Relaxed structures from a DFT study of interstitial As in HfO2 (P21/c)

They can include metastable forms and reference structures, such as a clean host or a free molecule. Learned potentials proposed many of the starting structures, and made any amorphous part.

A periodic cell (AsHf24O48, charge +2, net moment 1 μB), relaxed in DD-RSH-CAM:
73
Lattice="5.9776 -5.1817 -5.2301 5.9776 5.1817 -5.2301 3.3847 0 10.4407" pbc="T T T"
O 8.436 0.843 -7.012
Hf 10.126 -0.218 -6.696
Hf 7.239 -2.717 -6.329
Hf 7.271 2.352 -6.314
O 8.999 -1.731 -5.974
O 10.868 1.261 -5.312
O 6.231 -1.262 -5.128
O 11.351 -1.22 -5.096
O 6.14 3.898 -5.065
O 8.08 -3.5 -4.375
O 8.087 1.717 -4.427
Hf 9.87 -2.31 -4.116
Hf 9.857 2.674 -4.145
Hf 6.94 0.207 -3.73
Hf 12.052 0.206 -3.679
Hf 6.581 -4.993 -3.567
O 8.639 -0.875 -3.413
O 5.373 1.331 -2.757
O 5.203 -3.809 -2.66
O 10.463 1.305 -2.717
O 5.876 -1.356 -2.539
O 10.929 -1.339 -2.491
O 5.732 3.854 -2.449
O 7.58 -4.336 -1.838
O 2.531 0.911 -1.766
O 7.648 0.869 -1.829
O 12.757 0.888 -1.803
Hf 4.449 -0.168 -1.625
Hf 9.353 -0.213 -1.509
Hf 14.443 -0.216 -1.507
Hf 6.48 -2.8 -1.066
Hf 6.535 2.404 -1.088
O 3.033 -1.762 -0.809
O 8.186 -1.729 -0.801
O 8.212 3.504 -0.805
O 5.036 1.35 -0.151
O 10.013 1.269 -0.124
O 5.392 -1.268 0.078
O 10.473 -1.255 0.118
As 2.709 0.049 0.164
O 7.206 -3.465 0.795
O 7.256 1.731 0.793
O 12.291 1.744 0.801
Hf 8.913 -2.37 1.086
Hf 8.942 2.813 1.093
Hf 6.051 0.231 1.495
Hf 11.132 0.222 1.51
O 2.535 -0.878 1.765
O 7.725 -0.875 1.809
O 12.845 -0.864 1.827
O 7.766 4.31 1.839
O 9.586 -3.835 2.521
O 4.432 1.321 2.457
O 9.565 1.344 2.49
O 4.858 -1.337 2.694
O 10.022 -1.314 2.713
O 10.059 3.865 2.758
O 6.736 0.879 3.387
Hf 3.383 -0.169 3.726
Hf 8.448 -0.188 3.682
Hf 5.584 -2.792 4.14
Hf 5.581 2.379 4.143
O 7.292 -1.695 4.43
O 7.277 3.456 4.437
O 9.134 1.245 5.103
O 4.01 1.259 5.112
O 9.118 -3.904 5.157
O 4.521 -1.236 5.347
O 6.301 1.701 6.028
Hf 8.007 -2.347 6.295
Hf 7.989 2.775 6.307
Hf 5.143 0.199 6.768
O 6.9 -0.831 7.063

A periodic cell (AsHf24O48, charge +1), relaxed in DD-RSH-CAM:
73
Lattice="5.9776 -5.1817 -5.2301 5.9776 5.1817 -5.2301 3.3847 0 10.4407" pbc="T T T"
O 8.565 0.931 -7.052
Hf 10.435 -0.175 -6.833
Hf 7.269 -2.86 -6.318
Hf 7.249 2.444 -6.31
O 9.037 -1.813 -6.097
O 11.037 1.33 -5.393
O 11.392 -1.286 -5.159
As 8.55 -0.012 -5.229
O 6.063 -1.361 -5.066
O 6.231 3.902 -5.134
O 8.085 -3.474 -4.447
O 8.069 1.775 -4.365
Hf 9.851 -2.474 -4.152
Hf 12.026 0.213 -3.747
Hf 6.664 0.141 -3.626
O 8.536 -0.958 -3.411
O 5.386 -3.868 -2.767
O 10.421 1.304 -2.781
O 5.232 1.341 -2.686
O 10.885 -1.353 -2.538
O 5.737 -1.346 -2.462
O 5.89 3.808 -2.544
O 12.721 0.856 -1.854
O 7.651 -4.326 -1.833
O 2.461 0.817 -1.794
O 7.59 0.818 -1.839
Hf 14.425 -0.219 -1.556
Hf 4.177 -0.226 -1.487
Hf 9.357 -0.208 -1.542
Hf 6.537 -2.782 -1.099
Hf 6.483 2.347 -1.091
O 3.037 -1.739 -0.781
O 8.216 -1.699 -0.785
O 8.193 3.427 -0.821
O 4.893 1.247 -0.095
O 9.977 1.231 -0.129
O 10.508 -1.263 0.11
O 5.378 -1.236 0.12
O 7.266 -3.469 0.794
O 7.208 1.694 0.789
O 12.27 1.666 0.763
Hf 3.857 -2.352 1.089
Hf 8.941 -2.383 1.091
Hf 8.915 2.782 1.076
Hf 0.968 0.194 1.488
Hf 6.061 0.188 1.537
Hf 11.129 0.177 1.523
O 2.684 -0.851 1.795
O 7.765 -0.887 1.835
O 12.894 -0.85 1.82
O 7.733 4.288 1.791
O 9.565 -3.856 2.485
O 4.484 1.307 2.498
O 9.599 1.321 2.519
O 4.943 -1.356 2.726
O 10.023 3.843 2.713
O 10.065 -1.334 2.762
O 6.775 0.862 3.42
Hf 3.377 -0.231 3.705
Hf 8.46 -0.245 3.729
Hf 5.566 -2.831 4.12
Hf 5.592 2.368 4.135
O 7.242 -1.745 4.417
O 7.299 3.457 4.423
O 9.131 -3.978 5.091
O 4.038 1.246 5.098
O 9.095 1.255 5.14
O 4.492 -1.278 5.342
O 6.316 1.723 6.031
Hf 7.971 -2.432 6.31
Hf 8.025 2.803 6.302
Hf 5.153 0.2 6.736
O 6.856 -0.889 7.045

A periodic cell (AsHf24O48, net moment 1 μB), relaxed in DD-RSH-CAM:
73
Lattice="5.9776 -5.1817 -5.2301 5.9776 5.1817 -5.2301 3.3847 0 10.4407" pbc="T T T"
O 8.452 0.871 -7.079
Hf 10.141 -0.192 -6.706
Hf 7.289 -2.77 -6.328
Hf 7.268 2.331 -6.321
O 8.982 -1.653 -5.97
O 10.866 1.277 -5.328
O 6.22 -1.274 -5.142
O 11.344 -1.204 -5.097
O 6.063 3.817 -5.051
O 8.111 1.64 -4.517
O 8.064 -3.368 -4.385
Hf 9.826 -2.321 -4.146
Hf 9.796 2.769 -4.139
Hf 6.941 0.196 -3.764
Hf 12.029 0.22 -3.694
O 8.641 -0.858 -3.4
O 8.347 3.898 -3.096
O 5.415 1.329 -2.809
O 5.241 -3.83 -2.688
O 10.464 1.338 -2.735
O 5.863 -1.35 -2.556
O 10.911 -1.326 -2.507
O 5.674 3.849 -2.436
O 2.704 1.193 -2.084
O 7.617 -4.312 -1.861
O 7.677 0.91 -1.859
O 12.762 0.906 -1.821
Hf 4.395 -0.108 -1.662
Hf 9.347 -0.213 -1.525
Hf 14.437 -0.227 -1.484
Hf 6.453 -2.8 -1.095
Hf 6.563 2.431 -1.112
O 3.055 -1.793 -0.84
O 8.169 -1.716 -0.811
O 8.132 3.599 -0.614
O 5.056 1.375 -0.201
O 10.009 1.269 -0.135
O 5.409 -1.264 0.053
O 10.46 -1.269 0.106
As 2.611 0.005 0.06
O 7.218 -3.494 0.764
O 7.277 1.693 0.771
O 12.308 1.71 0.773
Hf 8.906 -2.385 1.068
Hf 8.923 2.828 1.127
Hf 6.026 0.227 1.451
Hf 11.124 0.214 1.493
Hf 0.72 0.098 1.654
O 7.71 -0.904 1.791
O 12.794 -0.906 1.823
O 7.729 4.285 1.897
O 4.436 1.323 2.436
O 9.584 -3.864 2.509
O 9.562 1.328 2.483
O 4.899 -1.313 2.687
O 10.013 -1.338 2.709
O 10.061 3.868 2.766
O 6.76 0.891 3.317
Hf 3.349 -0.242 3.699
Hf 8.443 -0.217 3.662
Hf 5.587 -2.797 4.133
Hf 5.565 2.351 4.081
O 7.28 -1.693 4.43
O 7.22 3.482 4.429
O 9.109 -3.925 5.142
O 9.127 1.212 5.066
O 4 1.252 5.095
O 4.513 -1.262 5.333
O 6.344 1.608 5.854
Hf 8.042 -2.379 6.292
Hf 7.939 2.758 6.304
Hf 5.154 0.23 6.731
O 6.876 -0.875 7.049

A periodic cell (AsHf24O48, charge -1), relaxed in DD-RSH-CAM:
73
Lattice="5.9776 -5.1817 -5.2301 5.9776 5.1817 -5.2301 3.3847 0 10.4407" pbc="T T T"
O 8.413 0.847 -7.015
Hf 10.147 -0.2 -6.746
Hf 7.301 -2.816 -6.313
Hf 7.293 2.419 -6.349
O 9.028 -1.78 -6.028
O 10.817 1.271 -5.325
O 11.37 -1.219 -5.163
O 6.079 -1.043 -5.234
O 6.152 3.945 -5.128
O 7.98 1.853 -4.455
Hf 9.893 -2.375 -4.195
Hf 9.764 2.829 -4.152
Hf 6.899 0.309 -3.785
Hf 11.977 0.251 -3.728
As 7.497 -2.633 -3.597
O 8.821 -0.455 -3.566
O 5.31 1.328 -2.793
O 5.127 -3.936 -2.685
O 10.464 1.41 -2.718
O 5.778 -1.296 -2.515
O 10.909 -1.34 -2.545
O 5.711 3.789 -2.516
O 2.533 0.939 -1.94
O 7.582 0.862 -1.834
O 12.717 0.871 -1.846
O 7.459 -4.598 -1.597
Hf 4.2 -0.202 -1.572
Hf 9.322 -0.171 -1.589
Hf 14.417 -0.202 -1.571
Hf 6.456 -2.857 -1.113
Hf 6.458 2.373 -1.121
O 3.02 -1.667 -0.804
O 8.154 -1.696 -0.828
O 8.205 3.357 -0.809
O 4.924 1.278 -0.164
O 9.988 1.249 -0.139
O 10.468 -1.26 0.075
O 5.327 -1.25 0.09
O 2.286 1.19 0.58
O 7.166 -3.419 0.799
O 7.159 1.732 0.799
O 12.302 1.709 0.771
Hf 8.904 -2.362 1.054
Hf 8.88 2.795 1.067
Hf 6 0.196 1.5
Hf 11.117 0.208 1.489
Hf 0.805 0.075 1.607
O 7.718 -0.859 1.771
O 12.79 -0.9 1.805
O 7.715 4.326 1.763
O 2.542 -0.985 1.918
O 9.55 1.335 2.45
O 9.546 -3.858 2.454
O 4.431 1.32 2.467
O 10.022 -1.354 2.679
O 4.92 -1.303 2.704
O 10.013 3.861 2.699
O 6.726 0.887 3.372
Hf 8.446 -0.171 3.641
Hf 3.324 -0.249 3.714
Hf 5.583 -2.79 4.129
Hf 5.545 2.378 4.097
O 7.272 -1.719 4.38
O 7.249 3.48 4.387
O 9.076 -3.924 5.036
O 9.101 1.365 5.036
O 3.988 1.262 5.08
O 4.472 -1.258 5.319
O 6.307 1.691 5.943
Hf 8.086 -2.392 6.256
Hf 7.984 2.791 6.262
Hf 5.142 0.215 6.715
O 6.843 -0.906 7.017

A periodic cell (AsHf24O48, charge -2, net moment 1 μB), relaxed in DD-RSH-CAM:
73
Lattice="5.9776 -5.1817 -5.2301 5.9776 5.1817 -5.2301 3.3847 0 10.4407" pbc="T T T"
O 8.531 0.975 -7.143
Hf 10.227 -0.171 -6.76
Hf 7.352 -2.838 -6.345
Hf 7.307 2.39 -6.292
O 9.157 -1.925 -6.205
O 11.121 1.359 -5.487
O 11.467 -1.304 -5.165
O 6.188 3.967 -5.155
O 6.19 -1.315 -5.093
O 8.12 -3.605 -4.576
As 9.023 0.127 -4.433
O 7.822 2.101 -4.288
Hf 9.757 -2.431 -4.154
Hf 11.997 0.238 -3.777
Hf 6.708 0.145 -3.636
O 8.243 -1.691 -2.892
O 5.384 -3.851 -2.812
O 5.232 1.379 -2.687
O 10.564 1.48 -2.692
O 5.679 -1.313 -2.465
O 10.948 -1.318 -2.51
O 5.831 3.86 -2.539
O 7.677 -4.316 -1.85
O 12.784 0.891 -1.867
O 2.471 0.788 -1.845
O 7.566 0.825 -1.837
Hf 9.284 -0.255 -1.667
Hf 14.451 -0.207 -1.574
Hf 4.196 -0.207 -1.486
Hf 6.658 -2.72 -1.172
Hf 6.441 2.394 -1.105
O 8.21 3.424 -0.85
O 3.061 -1.736 -0.803
O 8.127 -1.488 -0.519
O 4.913 1.241 -0.097
O 10.002 1.23 -0.136
O 10.529 -1.293 0.117
O 5.356 -1.223 0.139
O 12.318 1.684 0.739
O 7.317 -3.493 0.76
O 7.226 1.69 0.772
Hf 3.808 -2.327 1.085
Hf 8.942 -2.342 1.128
Hf 8.912 2.779 1.06
Hf 0.924 0.202 1.491
Hf 6.046 0.21 1.534
Hf 11.127 0.219 1.489
O 2.706 -0.791 1.802
O 12.861 -0.842 1.781
O 7.742 4.297 1.774
O 7.714 -0.917 1.927
O 9.604 -3.855 2.481
O 4.507 1.344 2.498
O 9.555 1.315 2.489
O 10.067 -1.314 2.741
O 10.04 3.823 2.71
O 4.96 -1.272 2.752
O 6.795 0.902 3.419
Hf 3.391 -0.21 3.697
Hf 8.475 -0.224 3.722
Hf 5.595 -2.806 4.126
Hf 5.598 2.4 4.131
O 7.287 -1.705 4.443
O 7.312 3.468 4.413
O 9.133 -3.92 5.06
O 9.115 1.233 5.124
O 4.047 1.261 5.09
O 4.498 -1.271 5.341
O 6.342 1.723 6.026
Hf 8.025 -2.415 6.296
Hf 8.045 2.838 6.311
Hf 5.172 0.201 6.72
O 6.86 -0.889 7.014

A periodic cell (AsHf24O48, charge -3), relaxed in DD-RSH-CAM:
73
Lattice="5.9776 -5.1817 -5.2301 5.9776 5.1817 -5.2301 3.3847 0 10.4407" pbc="T T T"
O 8.51 0.958 -7.141
Hf 10.24 -0.164 -6.762
Hf 7.363 -2.837 -6.355
Hf 7.274 2.377 -6.274
O 9.171 -1.938 -6.242
O 11.209 1.339 -5.545
O 11.503 -1.325 -5.168
O 6.151 4.017 -5.181
O 6.222 -1.296 -5.099
O 8.107 -3.574 -4.568
As 9.144 0.181 -4.417
Hf 9.724 -2.358 -4.163
O 7.592 2.185 -4.242
Hf 9.708 2.768 -4.16
Hf 11.994 0.247 -3.797
Hf 6.777 0.18 -3.654
O 5.385 -3.855 -2.843
O 8.198 -1.699 -2.82
O 5.233 1.359 -2.68
O 10.598 1.481 -2.655
O 5.682 -1.304 -2.474
O 10.961 -1.326 -2.489
O 5.826 3.864 -2.538
O 7.686 -4.316 -1.864
O 12.803 0.909 -1.869
O 2.465 0.757 -1.822
O 7.59 0.831 -1.834
Hf 9.308 -0.251 -1.66
Hf 14.445 -0.201 -1.58
Hf 4.203 -0.231 -1.475
Hf 6.714 -2.684 -1.198
Hf 6.432 2.383 -1.108
O 8.213 3.415 -0.85
O 3.039 -1.779 -0.798
O 8.137 -1.44 -0.475
O 4.905 1.233 -0.1
O 10.014 1.228 -0.127
O 10.542 -1.298 0.124
O 5.329 -1.25 0.14
O 12.334 1.689 0.745
O 7.35 -3.495 0.756
O 7.226 1.666 0.768
Hf 8.947 -2.337 1.138
Hf 8.9 2.772 1.06
Hf 0.928 0.201 1.481
Hf 6.007 0.197 1.528
Hf 11.143 0.221 1.489
O 2.693 -0.807 1.8
O 12.871 -0.842 1.766
O 7.736 4.292 1.771
O 7.689 -0.937 1.94
O 9.619 -3.86 2.476
O 9.543 1.305 2.482
O 4.493 1.355 2.491
O 10.064 -1.317 2.736
O 10.029 3.81 2.71
O 4.958 -1.268 2.768
O 6.78 0.894 3.411
Hf 3.391 -0.216 3.686
Hf 8.467 -0.225 3.71
Hf 5.604 -2.795 4.136
Hf 5.599 2.391 4.13
O 7.311 3.459 4.406
O 7.293 -1.692 4.46
O 9.135 -3.891 5.038
O 9.056 1.222 5.098
O 4.053 1.255 5.088
O 4.497 -1.276 5.35
O 6.346 1.72 6.042
Hf 8.052 -2.401 6.295
Hf 8.071 2.828 6.311
Hf 5.178 0.193 6.725
O 6.852 -0.905 7.027

A periodic cell (AsHf24O48, charge +4, atomic moments summing to 0.9 μB), relaxed in r2SCAN:
73
Lattice="5.9776 -5.1817 -5.2301 5.9776 5.1817 -5.2301 3.3847 0 10.4407" pbc="T T T"
O 8.49 0.84 -7.009
Hf 10.239 -0.203 -6.78
Hf 7.339 -2.82 -6.353
Hf 7.318 2.378 -6.339
O 9.102 -1.788 -6.132
O 10.901 1.262 -5.392
O 11.417 -1.277 -5.184
O 6.256 -1.235 -5.158
O 6.229 3.922 -5.156
O 8.05 -3.426 -4.438
O 8.021 1.759 -4.415
Hf 9.81 -2.51 -4.319
Hf 9.741 2.836 -4.254
Hf 6.781 0.242 -3.798
Hf 12.152 0.242 -3.845
O 8.673 -0.781 -3.699
O 10.404 1.259 -2.868
O 5.322 -3.841 -2.767
O 5.35 1.36 -2.746
O 5.86 -1.322 -2.564
O 10.911 -1.316 -2.637
O 5.837 3.863 -2.554
As 9.558 -0.203 -2.348
O 12.734 0.885 -1.917
O 7.61 -4.344 -1.826
O 7.644 0.802 -1.835
O 2.561 0.85 -1.819
Hf 4.266 -0.225 -1.574
Hf 14.461 -0.21 -1.539
Hf 6.443 -2.81 -1.174
Hf 6.449 2.467 -1.154
O 3.078 -1.742 -0.867
O 8.189 -1.741 -0.896
O 8.192 3.446 -0.826
Hf 8.464 0.087 -0.08
O 4.931 1.256 -0.124
O 10.024 1.356 -0.099
O 5.399 -1.231 0.058
O 10.361 -1.189 0.22
O 7.243 -3.422 0.73
O 7.295 1.575 0.699
O 12.349 1.73 0.759
Hf 9.023 -2.561 1.115
Hf 9.023 2.901 1.094
Hf 0.911 0.209 1.488
Hf 11.233 0.223 1.544
O 7.785 -0.837 1.635
Hf 5.877 0.169 1.592
O 2.671 -0.822 1.748
O 12.899 -0.849 1.775
O 7.77 4.3 1.768
O 9.562 1.315 2.436
O 9.612 -3.923 2.498
O 4.43 1.35 2.487
O 4.94 -1.393 2.678
O 10.023 -1.38 2.729
O 10.079 3.842 2.701
O 6.748 0.869 3.369
Hf 3.335 -0.219 3.672
Hf 8.515 -0.206 3.661
Hf 5.661 -2.798 4.133
Hf 5.605 2.363 4.149
O 7.336 -1.715 4.344
O 7.262 3.497 4.395
O 9.143 -3.924 5.069
O 4.031 1.257 5.097
O 9.105 1.257 5.064
O 4.543 -1.23 5.315
O 6.327 1.75 5.998
Hf 8.102 -2.387 6.259
Hf 8.057 2.833 6.268
Hf 5.241 0.189 6.738
O 6.944 -0.861 6.98

A periodic cell (AsHf24O48, charge -2, atomic moments summing to 0.8 μB), relaxed in r2SCAN:
73
Lattice="5.9776 -5.1817 -5.2301 5.9776 5.1817 -5.2301 3.3847 0 10.4407" pbc="T T T"
O 8.421 0.825 -6.991
Hf 10.197 -0.201 -6.746
Hf 7.267 2.379 -6.322
Hf 7.343 -2.845 -6.186
O 9.068 -1.772 -6.028
O 10.795 1.268 -5.316
O 11.416 -1.207 -5.17
O 6.083 -1.111 -5.165
O 6.163 3.937 -5.125
O 7.949 1.813 -4.415
Hf 9.931 -2.439 -4.22
Hf 9.742 2.8 -4.115
Hf 11.972 0.25 -3.726
Hf 6.857 0.264 -3.712
O 8.827 -0.481 -3.575
As 7.595 -2.487 -3.431
O 5.293 1.363 -2.764
O 5.155 -3.891 -2.687
O 10.441 1.384 -2.698
O 10.916 -1.359 -2.537
O 5.753 3.827 -2.524
O 5.528 -1.235 -2.374
O 2.521 1.088 -2.09
O 7.594 0.844 -1.81
O 12.704 0.868 -1.814
O 7.48 -4.519 -1.634
Hf 9.337 -0.196 -1.561
Hf 14.428 -0.193 -1.545
Hf 4.01 -0.131 -1.458
Hf 6.408 -2.77 -1.094
Hf 6.458 2.379 -1.136
O 2.988 -1.728 -0.788
O 8.194 3.366 -0.792
O 8.114 -1.628 -0.733
O 4.972 1.275 -0.163
O 9.971 1.232 -0.12
O 10.477 -1.272 0.094
O 5.287 -1.257 0.181
O 2.41 0.9 0.281
O 7.154 -3.422 0.819
O 7.177 1.714 0.817
O 12.271 1.716 0.825
Hf 8.898 -2.365 1.096
Hf 8.875 2.798 1.097
Hf 0.892 0.156 1.538
Hf 6.012 0.183 1.519
Hf 11.105 0.189 1.526
O 7.708 -0.893 1.829
O 12.799 -0.896 1.803
O 7.707 4.324 1.777
O 2.546 -1.008 1.945
O 9.479 -3.879 2.469
O 4.452 1.278 2.47
O 9.535 1.324 2.476
O 10.026 -1.361 2.721
O 10.009 3.853 2.725
O 4.925 -1.328 2.757
O 6.749 0.878 3.385
Hf 3.312 -0.252 3.724
Hf 8.45 -0.215 3.687
Hf 5.565 2.364 4.094
Hf 5.569 -2.8 4.159
O 7.246 -1.71 4.435
O 7.257 3.482 4.38
O 9.06 -3.912 5.101
O 3.965 1.276 5.077
O 9.076 1.317 5.064
O 4.452 -1.263 5.335
O 6.323 1.687 5.905
Hf 8.003 2.806 6.28
Hf 8.023 -2.354 6.359
Hf 5.098 0.252 6.688
O 6.737 -0.894 7.039
